Monoclinic HfZrTiNi4As2P2 from first principles

HfZrTiNi4As2P2 was built from HfZrTiNi4As4 (Pm) by replacing 50% of the As by P in an ordered pattern.

How was it computed?
VASP relaxed the cell in r2SCAN, with PBE PAW potentials (P, Ti_sv, Ni, As, Zr_sv, Hf_pv), a 450 eV cutoff, Gaussian smearing of 0.1 eV. That geometry also served for the hybrid HSE06 (VASP). A copy was also relaxed with PBEsol (VASP).

Computing times, on virtual CPUs of a shared Intel Xeon server
Method | k-points | One run
r2SCAN (VASP) | 5×9×5 | not given
r2SCAN (GPAW) | 5×9×5 | 9.8 min on 8 CPUs
PBEsol (VASP) | 5×9×5 | not given
HSE06 (VASP) | 6×10×6 | not given
One run is the wall time to compute the 11-atom cell from scratch, at fixed geometry with those k-points, plus any analysis of its bands, orbitals and charges, which differs between methods. HSE06 (VASP) takes its exact exchange from every second k-point along each axis.

The properties listed below are for a state with no moment on Ni. The formation energy's elemental references include orthorhombic P. HSE06 tends to make a metal's bands too wide and its moments too large, so a GGA is often nearer to measurement. The density of states is a broadened average over interpolated bands, and can be 20% or more from the value at the Fermi level itself. A review of the runs doubts the density of states, as the average over energy may be far from the value at the Fermi level itself, and can even change the other way.

Where are the atoms?
The crystal is monoclinic (Pm). Its primitive cell in extended XYZ format, in Å:
11
Lattice="6.1727 0 -0.0445 0 3.6926 0 -0.0537 0 7.0637" pbc="T T T"
Ti 2.693 1.846 3.497
Ni 3.712 0 5.349
Ni 0.648 0 2.646
Ni 5.168 1.846 1.636
Ni 2.006 1.846 6.096
As 4.35 0 2.866
As 1.489 1.846 1.341
P 1.471 0 4.841
P 4.256 1.846 6.57
Zr 5.778 1.846 4.364
Hf 6.083 0 6.99

What is known of its stability?
At 0 K, the machine-learned potential SevenNet-0 finds no imaginary vibration in a supercell of 44 atoms. Its r2SCAN energy of mixing from HfZrTiNi4As4 and HfZrTiNi4P4 in the Pm structure is −13 meV/atom.

What does the calculation predict?
Property | r2SCAN | HSE06 | PBEsol
Formation energy (eV/atom) | −0.944 | n/a | −0.948
Volume per atom (Å³) | 14.64 | n/a | 14.37
Density of states within 0.4 eV of E_F (states/eV per atom) | 0.35 | 0.18 | 0.39

It has no band gap in r2SCAN. It has none in HSE06 either.